Computed properties of Sn6Se5S (P-62m)

This crystal was built from PbS (P63/mmc) by replacing 83.3% of the S by Se in an ordered pattern, then replacing Pb by Sn.

Method
We optimised the atoms and lattice with plane-wave r2SCAN in VASP, keeping the symmetry. For comparison we relaxed it with PBEsol (VASP) and the machine-learned potential MACE-MPA-0.

Computing times, on virtual CPUs of a shared AMD EPYC server
Method | k-points | One run
r2SCAN (VASP) | 5×5×4 | not given
r2SCAN (GPAW) | 5×5×4 | 3.4 min on 8 CPUs
PBEsol (VASP) | 5×5×4 | not given
MGGAC (VASP) | 5×5×4 | not given
HSE06 (VASP) | 3×3×3 | not given
MACE-MPA-0 | n/a | under 1 s on 1 CPU
One run is the wall time to compute the 12-atom cell from scratch, at fixed geometry with those k-points, plus any analysis of its bands, orbitals and charges, which differs between methods.

A machine-learned potential finds that this structure, once disturbed, distorts and gains at least 42 meV per atom. The formation energy's elemental references include the S8 molecule. The density of states is a broadened average over interpolated bands, and can be 20% or more from the value at the Fermi level itself.

Structure
The crystal is hexagonal (P-62m). Its primitive cell in extended XYZ format, in Å:
12
Lattice="0 7.1249 0 -6.1703 3.5624 0 0 0 7.441" pbc="T T T"
Se 0 2.375 1.86
Se -4.114 2.375 1.86
Se -4.146 4.731 5.581
Se -6.138 8.294 5.581
Se -2.057 1.225 5.581
S -2.057 5.937 1.86
Sn -0.046 7.098 0.02
Sn -2.057 3.616 0.02
Sn -4.067 7.098 0.02
Sn -0.046 7.098 3.701
Sn -2.057 3.616 3.701
Sn -4.067 7.098 3.701

Stability
At 0 K, MACE-MPA-0 finds it unstable, with imaginary vibration at the zone centre (down to 70i cm⁻¹).

Properties
Formation energy (eV/atom): r2SCAN gives −0.329, PBEsol gives −0.380, MACE-MPA-0 gives −0.388
Volume per atom (Å³): r2SCAN gives 27.26, PBEsol gives 26.10, MACE-MPA-0 gives 27.58
Bulk modulus (GPa): MACE-MPA-0 gives 45
Density of states within 0.4 eV of E_F (states/eV per atom): r2SCAN gives 0.16, PBEsol gives 0.21

It has no band gap in r2SCAN, and the states at the Fermi level are mainly Sn p and Se p.